Computed properties of Y2RuAl (P4/mmm)

The starting structure is a calculated one from the Open Quantum Materials Database.

Structure relaxed by r2SCAN in our DFT code. Relaxed separately: the hybrid HSE06 (our DFT code).

Computing times, on virtual CPUs of a shared Intel Xeon server
Method | k-points | One run
r2SCAN (our DFT code) | 11×11×6 | 35 s on 1 CPU
revTPSS (VASP) | 11×11×6 | not given
OFR2 (VASP) | 11×11×6 | not given
HSE06 (our DFT code) | 9×9×5 | 81 s on 2 CPUs
PBEsol+DMFT (w2dynamics) | 14×14×6 | not given
One run is the wall time to compute the 4-atom cell from scratch, at fixed geometry with those k-points, plus any analysis of its bands, orbitals and charges, which differs between methods. DMFT's k-points and times are for primitive cells, which can have fewer atoms, and one run covers its bands and all the iterations of its loop.

The plasma energy is the unscreened one, from the bands' slopes on the Fermi surface, which was sampled on a fine grid of its own, and not on the k-mesh. It is not the plasmon's energy, which is shifted by transitions between bands. Among metals that have been measured, Drude fits to optical data mostly come within 10% of such values for simple and noble metals. They are up to about 40% lower for transition metals and their compounds, and lower still for strongly correlated ones. The mean over directions is a root mean square. The resistivity is only the part that phonons cause in a perfect, ordered crystal, by the Boltzmann equation with harmonic phonons and no thermal expansion. In tests, half of 74 compounds measured 1.1 to 2 times r2SCAN's value, or 1.2 to 2.1 times PBEsol's, in part from their defects. A quarter measured more, carbides often several times as much, and a few about a third less than was computed. The mean over directions is the inverse of the mean conductivity, and is near a polycrystal's value. HSE06 tends to make a metal's bands too wide and its moments too large, so a GGA is often nearer to measurement.

The crystal is tetragonal (P4/mmm). Its primitive cell in extended XYZ format, in Å:
4
Lattice="3.5017 0 0 0 3.5017 0 0 0 7.0793" pbc="T T T"
Al 1.751 1.751 3.54
Y 0 0 1.614
Y 0 0 5.465
Ru 1.751 1.751 0

At 0 K, r2SCAN finds no imaginary vibration in a supercell of 128 atoms.

Property | Method and value
Formation energy (eV/atom) | r2SCAN gives −0.446, HSE06 gives −0.522
Volume per atom (Å³) | r2SCAN gives 21.70, HSE06 gives 21.56
Resistivity from phonons at 300 K (mean over directions), in μΩ cm | r2SCAN gives 17.5
Drude plasma energy (mean over directions), in eV | r2SCAN gives 4.61

It has no band gap in r2SCAN, and the states at the Fermi level are mainly Y d and Ru d. It has none in HSE06 either. Dynamical mean-field theory (PBEsol+DMFT in w2dynamics; U = 4.7 eV and J = 0.62 eV on Ru d) describes the paramagnet at 600 K. Such results depend on U and J. The paramagnet is a Fermi liquid. It has a mass enhancement of 1.0 and no large unscreened d moment.